Relaxed structures: MoAg

A uniaxial stress strained MoAg along [001]. Positive strain is tensile. Indices refer to the conventional cell of the ordered crystal (Cmmm). On the tetragonal axes of the simpler crystal in which Mo and Ag aren't told apart, [001] is of the type <001>. The atoms and the rest of the lattice relaxed, so that the only stress is the imposed one.

MoAg (Cmmm), -2% uniaxial strain along [001], relaxed in PBEsol (GPAW):
{"group": "Cmmm", "cell": {"a": 3.752, "b": 3.753, "c": 4.413}, "sites": [["Ag", "2c", 0, 0.5, 0.5], ["Mo", "2a", 0, 0, 0]]}

MoAg (Cmmm), -1% uniaxial strain along [001], relaxed in PBEsol (GPAW):
{"group": "Cmmm", "cell": {"a": 3.739, "b": 3.745, "c": 4.458}, "sites": [["Ag", "2c", 0, 0.5, 0.5], ["Mo", "2a", 0, 0, 0]]}

MoAg (Cmmm), +1% uniaxial strain along [001], relaxed in PBEsol (GPAW):
{"group": "Cmmm", "cell": {"a": 3.63, "b": 3.814, "c": 4.548}, "sites": [["Ag", "2c", 0, 0.5, 0.5], ["Mo", "2a", 0, 0, 0]]}

MoAg (Cmmm), +2% uniaxial strain along [001], relaxed in PBEsol (GPAW):
{"group": "Cmmm", "cell": {"a": 3.524, "b": 3.899, "c": 4.593}, "sites": [["Ag", "2c", 0, 0.5, 0.5], ["Mo", "2a", 0, 0, 0]]}

MoAg (Cmmm), +2% uniaxial strain along [001], other dimensions held, relaxed in PBEsol (GPAW):
{"group": "Cmmm", "cell": {"a": 3.72, "b": 3.744, "c": 4.593}, "sites": [["Ag", "2c", 0, 0.5, 0.5], ["Mo", "2a", 0, 0, 0]]}
